Relaxed structures: Ga2AlN3

Biaxial strain was applied to Ga2AlN3 in the (0001) plane. Positive strain is tensile. The atoms and the rest of the lattice relaxed, so that the only stress is the imposed one.

Ga2AlN3 (R3), -1.2% biaxial strain in the (0001) plane, relaxed in PBE:
{"group": "R3", "cell": {"a": 5.454, "c": 15.618}, "sites": [["Al", "3a", 0, 0, 0.3343], ["Al", "3a", 0, 0, 0.9998], ["Ga", "3a", 0, 0, 0.6666], ["Ga", "9b", 0.0022, 0.6675, 0.833], ["N", "3a", 0, 0, 0.2122], ["N", "3a", 0, 0, 0.5412], ["N", "3a", 0, 0, 0.8773], ["N", "9b", 0.0011, 0.6588, 0.7065]]}

Ga2AlN3 (R3), +1.2% biaxial strain in the (0001) plane, relaxed in PBE:
{"group": "R3", "cell": {"a": 5.586, "c": 15.444}, "sites": [["Al", "3a", 0, 0, 0.0006], ["Al", "3a", 0, 0, 0.3351], ["Ga", "3a", 0, 0, 0.6677], ["Ga", "9b", 0.002, 0.6673, 0.834], ["N", "3a", 0, 0, 0.2111], ["N", "3a", 0, 0, 0.5403], ["N", "3a", 0, 0, 0.8763], ["N", "9b", 0.001, 0.6586, 0.7056]]}

Ga2AlN3 (R3), +2.4% biaxial strain in the (0001) plane, relaxed in PBE:
{"group": "R3", "cell": {"a": 5.653, "c": 15.357}, "sites": [["Al", "3a", 0, 0, 0.0009], ["Al", "3a", 0, 0, 0.3354], ["Ga", "3a", 0, 0, 0.6681], ["Ga", "9b", 0.0019, 0.6672, 0.8345], ["N", "3a", 0, 0, 0.2107], ["N", "3a", 0, 0, 0.5399], ["N", "3a", 0, 0, 0.8758], ["N", "9b", 0.001, 0.6585, 0.7052]]}

Ga2AlN3 (R3), +2.4% biaxial strain in the (0001) plane, other dimensions held, relaxed in PBE:
{"group": "R3", "cell": {"a": 5.653, "c": 15.531}, "sites": [["Al", "3a", 0, 0, 0.0007], ["Al", "3a", 0, 0, 0.3351], ["Ga", "3a", 0, 0, 0.6677], ["Ga", "9b", 0.0019, 0.6672, 0.8342], ["N", "3a", 0, 0, 0.211], ["N", "3a", 0, 0, 0.5402], ["N", "3a", 0, 0, 0.8762], ["N", "9b", 0.001, 0.6585, 0.7055]]}
